Computed properties of Zr2SnSiO8 (Pmmm)

Zr2SnSiO8 was derived from Hf2SnSiO8 (Pmmm; itself made from SnO2 by substitution) by replacing Hf by Zr.

r2SCAN: meta-GGA DFT (VASP), gave the structure
PBE0@PBE: hybrid DFT (GPAW), at the r2SCAN geometry
PBEsol: plane-wave DFT (VASP), relaxed for itself

Computing times, on virtual CPUs of a shared server
Method | k-points | One run
r2SCAN (VASP) | 8×4×4 | not given
r2SCAN (GPAW) | 8×4×4 | 6.1 min on 8 CPUs
PBEsol (VASP) | 8×4×4 | not given
LAK (VASP) | 8×4×4 | not given
PBE0@PBE (GPAW) | 5×2×2 | 4 min on 4 CPUs
One run is the wall time to compute the 12-atom cell from scratch, at fixed geometry with those k-points, plus any analysis of its bands, orbitals and charges, which differs between methods.

A machine-learned potential finds that this structure, once disturbed, distorts and gains at least 45 meV per atom.

Property | Method and value
Band gap (eV) | r2SCAN gives 2.18, PBE0@PBE gives 4.30, PBEsol gives 1.62
Formation energy (eV/atom) | r2SCAN gives −2.885, PBEsol gives −2.723
Volume per atom (Å³) | r2SCAN gives 11.51, PBEsol gives 11.48
Harmonic-mean electron mass (m_e) | r2SCAN gives 0.557, PBEsol gives 0.495
Harmonic-mean hole mass (m_e) | r2SCAN gives 2.32, PBEsol gives 2.19

In r2SCAN the gap is direct; the valence edge is mainly O p; the conduction edge is mainly Zr d.

At 0 K, the machine-learned potential SevenNet-0 finds it unstable, with imaginary vibration at the zone centre (down to 198i cm⁻¹).

The crystal is orthorhombic (Pmmm). Its primitive cell in extended XYZ format, in Å:
12
Lattice="3.1105 0 0 0 6.7476 0 0 0 6.5784" pbc="T T T"
O 1.555 4.695 3.289
O 1.555 2.053 3.289
O 0 0 4.744
O 0 0 1.835
O 1.555 1.184 0
O 1.555 5.564 0
O 0 3.374 1.305
O 0 3.374 5.273
Si 0 0 0
Sn 0 3.374 3.289
Zr 1.555 0 3.289
Zr 1.555 3.374 0

Zr has 6 O at 2.03 to 2.19 Å; Si has 6 O at 1.83 to 1.95 Å; Sn has 6 O at 1.98 to 2.04 Å.